La2Pd2ZnCd (P-3m1)

This crystal was modelled from LaPdZn (P63/mmc) by making a 2 + 2 superlattice of Zn and Cd (0001) planes.

We optimised the atoms and lattice with plane-wave r2SCAN, keeping the symmetry. For comparison we relaxed it with the hybrid HSE06, PBEsol and the machine-learned potential PET-MAD-S 1.6.

Computing times, on virtual CPUs of a shared Intel Xeon server
Method | k-points | One run
r2SCAN | 8×8×2 | 2.7 min on 1 CPU
PBEsol | 8×8×2 | 66 s on 1 CPU
r2SCAN+SOC | 8×8×2 | 4.4 min on 2 CPUs
HSE06 | 8×8×2 | 3.1 min on 12 CPUs
PET-MAD-S 1.6 | n/a | under 1 s on 1 CPU
One run is the wall time to compute the 12-atom cell from scratch, at fixed geometry with those k-points, plus any analysis of its bands, orbitals and charges, which differs between methods.

A machine-learned potential finds that this structure, once disturbed, distorts and gains at least 56 meV per atom. HSE06 tends to make a metal's bands too wide and its moments too large, so a GGA is often nearer to measurement. The density of states is a broadened average over interpolated bands, and can be 20% or more from the value at the Fermi level itself.

The crystal is trigonal, P-3m1 (No. 164), with a = 4.624 Å, c = 15.272 Å. Its sites are Cd 2d (1/3, 2/3, 0.3705); Zn 2d (2/3, 1/3, 0.1208); Pd 2d (1/3, 2/3, 0.1218), 2d (2/3, 1/3, 0.3733); La 1a (0, 0, 0), 1b (0, 0, 1/2), 2c (0, 0, 0.2409).

Property | Method and value
Formation energy (eV/atom) | r2SCAN gives −0.653, HSE06 gives −0.720, PBEsol gives −0.584, PET-MAD-S 1.6 gives −0.655
Volume per atom (Å³) | r2SCAN gives 23.57, HSE06 gives 23.80, PBEsol gives 22.55, PET-MAD-S 1.6 gives 23.33
Bulk modulus (GPa) | PET-MAD-S 1.6 gives 71
Density of states within 0.4 eV of E_F (states/eV per atom) | r2SCAN gives 0.70, HSE06 gives 0.61, PBEsol gives 0.72

It has no band gap in r2SCAN. It has none in HSE06 either.

At 0 K, PBEsol finds no imaginary vibration at the zone centre, though PET-MAD-S 1.6 finds it unstable, with imaginary vibration in a supercell of 48 atoms (down to 44i cm⁻¹).